MgCd2Hg2S5 (Imm2)

The starting structure is that of CdS (F-43m), with 2/5 of the Cd replaced by Hg and 1/5 of the Cd replaced by Mg in one ordered arrangement.

Method
Our DFT code relaxed the cell in r2SCAN, with our DFT code's soft PAW datasets, plane waves to 500 eV, Gaussian smearing of 0.02 eV. A copy was also relaxed with the hybrid HSE06 (our DFT code) and PBEsol (our DFT code).

Computing times, on virtual CPUs of a shared AMD EPYC server
Method | k-points | One run
r2SCAN (our DFT code) | 6×6×6 | 2.4 min on 1 CPU
r2SCAN (VASP) | 6×6×6 | not given
PBEsol (our DFT code) | 6×6×6 | 96 s on 1 CPU
r2SCAN+D3(BJ)-ATM+SOC (our DFT code) | 6×6×6 | 2.9 min on 2 CPUs
HSE06 (our DFT code) | 6×6×6 | 88 s on 8 CPUs
HSEsol (our DFT code) | 4×4×4 | 2.5 min on 2 CPUs
One run is the wall time to compute the 10-atom cell from scratch, at fixed geometry with those k-points, plus any analysis of its bands, orbitals and charges, which differs between methods. Semilocal runs correct the energies, forces and stresses of HSEsol (our DFT code) for a coarse k-mesh, and a single run's time leaves them out.

Spin-orbit coupling is left out of the properties listed below, though the crystal holds Hg. The formation energy's elemental references include the S8 molecule.

Structure
The crystal is orthorhombic (Imm2). Its primitive cell in fractional coordinates:
a, b, c = 4.149, 4.147, 14.858 Å; α, β, γ = 98.02°, 81.97°, 90°
Mg 0.4007 0.5993 0.1986
S 0.8556 0.6444 0.2889
S 0.252 0.248 0.496
S 0.6486 0.8514 0.7028
S 0.0476 0.4524 0.9047
S 0.4462 0.0538 0.1076
Cd 0.997 0.003 0.006
Cd 0.5982 0.4018 0.8036
Hg 0.8037 0.1963 0.3926
Hg 0.2004 0.7996 0.5993

Properties
Property | r2SCAN | HSE06 | PBEsol
Band gap (eV) | 0.97 | 1.53 | 0.56
Formation energy (eV/atom) | −0.751 | −0.725 | −0.619
Volume per atom (Å³) | 25.06 | 25.08 | 24.50
Bulk modulus (GPa) | n/a | n/a | 60
Harmonic-mean electron mass (m_e) | 0.138 | n/a | 0.091
Harmonic-mean hole mass (m_e) | 0.36 | n/a | 0.25

In r2SCAN the gap is direct; the valence edge is mainly S p; the conduction edge is mainly Hg s and S s.

Stability
At 0 K, PBEsol finds no imaginary vibration at the zone centre.